Relaxed structures: Nb3Ga

One point defect at a time was put into Nb3Ga: Ga vacancy; Nb vacancy. The perfect cell has 32 atoms. Its lattice was held, and the atoms relaxed.

A neutral Ga vacancy in Nb3Ga (Pm-3n), 32-atom cell, relaxed in PBE (GPAW):
{"group": "Im-3", "cell": {"a": 10.352}, "sites": [["Ga", "6b", 0, 0, 0.5], ["Ga", "8c", 0.25, 0.25, 0.25], ["Nb", "24g", 0, 0.2508, 0.3741], ["Nb", "24g", 0, 0.2509, 0.1239]]}

A neutral Nb vacancy in Nb3Ga (Pm-3n), 32-atom cell, relaxed in PBE (GPAW):
{"group": "I-4m2", "cell": {"a": 10.352, "c": 10.352}, "sites": [["Ga", "8i", 0, 0.2473, 0.626], ["Ga", "8i", 0, 0.2529, 0.1248], ["Nb", "2b", 0, 0, 0.5], ["Nb", "2c", 0, 0.5, 0.25], ["Nb", "2d", 0, 0.5, 0.75], ["Nb", "4e", 0, 0, 0.231], ["Nb", "4f", 0, 0.5, 0.0032], ["Nb", "16j", 0.1236, 0.247, 0.3727], ["Nb", "16j", 0.126, 0.2547, 0.8746]]}
